Relaxed structures: NaHSeO4

A uniaxial stress strained NaHSeO4 along [001]. Positive strain is tensile. The atoms and the rest of the lattice relaxed, so that the only stress is the imposed one.

NaHSeO4 (P21/c), relaxed in PBE (Quantum ESPRESSO):
{"group": "P2_1/c", "cell": {"a": 5.355, "b": 8.134, "c": 9.645, "beta": 111.62}, "sites": [["H", "4e", 0.1151, 0.5368, 0.3745], ["Na", "4e", 0.4984, 0.0022, 0.2955], ["O", "4e", 0.116, 0.1558, 0.1093], ["O", "4e", 0.2228, 0.0644, 0.8648], ["O", "4e", 0.2294, 0.746, 0.6714], ["O", "4e", 0.2778, 0.116, 0.4552], ["Se", "4e", 0.0858, 0.2231, 0.9409]]}

NaHSeO4 (P21/c), -1.2% uniaxial strain along [001], relaxed in r2SCAN (VASP):
{"group": "P2_1/c", "cell": {"a": 5.263, "b": 7.931, "c": 9.171, "beta": 111.35}, "sites": [["H", "4e", 0.1234, 0.5365, 0.3671], ["Na", "4e", 0.4981, 0.0027, 0.2949], ["O", "4e", 0.1156, 0.1539, 0.1121], ["O", "4e", 0.2274, 0.0678, 0.859], ["O", "4e", 0.2358, 0.7456, 0.6785], ["O", "4e", 0.2692, 0.1079, 0.4525], ["Se", "4e", 0.0825, 0.2253, 0.9375]]}

NaHSeO4 (P21/c), -1.2% uniaxial strain along [001], relaxed in PBE (Quantum ESPRESSO):
{"group": "P2_1/c", "cell": {"a": 5.36, "b": 8.162, "c": 9.529, "beta": 111.3}, "sites": [["H", "4e", 0.1142, 0.5356, 0.373], ["Na", "4e", 0.4979, 0.0023, 0.2949], ["O", "4e", 0.1151, 0.1547, 0.1108], ["O", "4e", 0.222, 0.0654, 0.8633], ["O", "4e", 0.2291, 0.7463, 0.6715], ["O", "4e", 0.2767, 0.1164, 0.4558], ["Se", "4e", 0.0851, 0.2232, 0.941]]}

NaHSeO4 (P21/c), +1.2% uniaxial strain along [001], relaxed in r2SCAN (VASP):
{"group": "P2_1/c", "cell": {"a": 5.253, "b": 7.863, "c": 9.393, "beta": 111.81}, "sites": [["H", "4e", 0.1251, 0.5392, 0.3695], ["Na", "4e", 0.4978, 0.0013, 0.2954], ["O", "4e", 0.1183, 0.1561, 0.1095], ["O", "4e", 0.2292, 0.0658, 0.8618], ["O", "4e", 0.2352, 0.7455, 0.6772], ["O", "4e", 0.272, 0.1068, 0.4515], ["Se", "4e", 0.0846, 0.2253, 0.9379]]}

NaHSeO4 (P21/c), +1.2% uniaxial strain along [001], relaxed in PBE (Quantum ESPRESSO):
{"group": "P2_1/c", "cell": {"a": 5.352, "b": 8.105, "c": 9.76, "beta": 111.93}, "sites": [["H", "4e", 0.1158, 0.5379, 0.3761], ["Na", "4e", 0.4986, 0.002, 0.2961], ["O", "4e", 0.1166, 0.1571, 0.1078], ["O", "4e", 0.2232, 0.0636, 0.8663], ["O", "4e", 0.2301, 0.7458, 0.6713], ["O", "4e", 0.2782, 0.1154, 0.4546], ["Se", "4e", 0.0861, 0.2232, 0.9409]]}

NaHSeO4 (P21/c), +2.4% uniaxial strain along [001], relaxed in r2SCAN (VASP):
{"group": "P2_1/c", "cell": {"a": 5.247, "b": 7.831, "c": 9.505, "beta": 112.0}, "sites": [["H", "4e", 0.1253, 0.5407, 0.3705], ["Na", "4e", 0.4997, 0.0007, 0.2963], ["O", "4e", 0.1201, 0.1571, 0.1082], ["O", "4e", 0.2297, 0.0645, 0.8629], ["O", "4e", 0.2353, 0.7451, 0.6764], ["O", "4e", 0.2729, 0.1065, 0.4505], ["Se", "4e", 0.0855, 0.225, 0.9379]]}

NaHSeO4 (P21/c), +2.4% uniaxial strain along [001], relaxed in PBE (Quantum ESPRESSO):
{"group": "P2_1/c", "cell": {"a": 5.351, "b": 8.076, "c": 9.876, "beta": 112.25}, "sites": [["H", "4e", 0.1164, 0.5389, 0.3776], ["Na", "4e", 0.4985, 0.002, 0.2968], ["O", "4e", 0.1171, 0.1584, 0.1064], ["O", "4e", 0.2234, 0.0629, 0.8677], ["O", "4e", 0.2309, 0.7456, 0.6711], ["O", "4e", 0.2783, 0.1146, 0.454], ["Se", "4e", 0.0862, 0.2233, 0.9409]]}

NaHSeO4 (P21/c), +2.4% uniaxial strain along [001], other dimensions held, relaxed in r2SCAN (VASP):
{"group": "P2_1/c", "cell": {"a": 5.275, "b": 7.899, "c": 9.505, "beta": 112.1}, "sites": [["H", "4e", 0.1236, 0.5398, 0.3699], ["Na", "4e", 0.4992, 0.0018, 0.2963], ["O", "4e", 0.121, 0.1557, 0.1083], ["O", "4e", 0.2274, 0.0644, 0.8621], ["O", "4e", 0.2333, 0.745, 0.6759], ["O", "4e", 0.2749, 0.1098, 0.4512], ["Se", "4e", 0.0863, 0.2239, 0.9381]]}

NaHSeO4 (P21/c), +2.4% uniaxial strain along [001], other dimensions held, relaxed in PBE (Quantum ESPRESSO):
{"group": "P2_1/c", "cell": {"a": 5.373, "b": 8.135, "c": 9.876, "beta": 112.1}, "sites": [["H", "4e", 0.1155, 0.5375, 0.3772], ["Na", "4e", 0.4976, 0.0028, 0.297], ["O", "4e", 0.1171, 0.157, 0.1066], ["O", "4e", 0.2219, 0.0637, 0.8673], ["O", "4e", 0.2289, 0.7459, 0.6698], ["O", "4e", 0.2789, 0.1167, 0.4551], ["Se", "4e", 0.0865, 0.2228, 0.9415]]}
